Relaxed structures: AuCu

In AuCu, every Cu atom was replaced by Ag or Ta. Each began in the structure of AuCu, and the atoms and the lattice relaxed within its symmetry.

AuCu (P4/mmm), relaxed in LDA (GPAW):
{"group": "P4/mmm", "cell": {"a": 2.805, "c": 3.556}, "sites": [["Au", "1a", 0, 0, 0], ["Cu", "1d", 0.5, 0.5, 0.5]]}

AuAg (P4/mmm), relaxed in PBEsol (Quantum ESPRESSO):
{"group": "P4/mmm", "cell": {"a": 2.854, "c": 4.115}, "sites": [["Ag", "1d", 0.5, 0.5, 0.5], ["Au", "1a", 0, 0, 0]]}

AuAg (P4/mmm), relaxed in LDA (GPAW):
{"group": "P4/mmm", "cell": {"a": 2.839, "c": 4.073}, "sites": [["Ag", "1d", 0.5, 0.5, 0.5], ["Au", "1a", 0, 0, 0]]}

AuTa (P4/mmm), relaxed in PBEsol (Quantum ESPRESSO):
{"group": "P4/mmm", "cell": {"a": 2.867, "c": 4.122}, "sites": [["Au", "1a", 0, 0, 0], ["Ta", "1d", 0.5, 0.5, 0.5]]}

AuTa (P4/mmm), relaxed in PBE (CP2K):
{"group": "P4/mmm", "cell": {"a": 2.903, "c": 4.158}, "sites": [["Au", "1a", 0, 0, 0], ["Ta", "1d", 0.5, 0.5, 0.5]]}

AuTa (P4/mmm), held on the lattice of AuCu, relaxed in PBEsol (Quantum ESPRESSO):
{"group": "P4/mmm", "cell": {"a": 2.78, "c": 3.665}, "sites": [["Au", "1a", 0, 0, 0], ["Ta", "1d", 0.5, 0.5, 0.5]]}

AuTa (P4/mmm), held on the lattice of AuCu, relaxed in LDA (GPAW):
{"group": "P4/mmm", "cell": {"a": 2.806, "c": 3.555}, "sites": [["Au", "1a", 0, 0, 0], ["Ta", "1d", 0.5, 0.5, 0.5]]}

AuTa (P4/mmm), held on the lattice of AuCu, relaxed in PBE (CP2K):
{"group": "P4/mmm", "cell": {"a": 2.835, "c": 3.734}, "sites": [["Au", "1a", 0, 0, 0], ["Ta", "1d", 0.5, 0.5, 0.5]]}
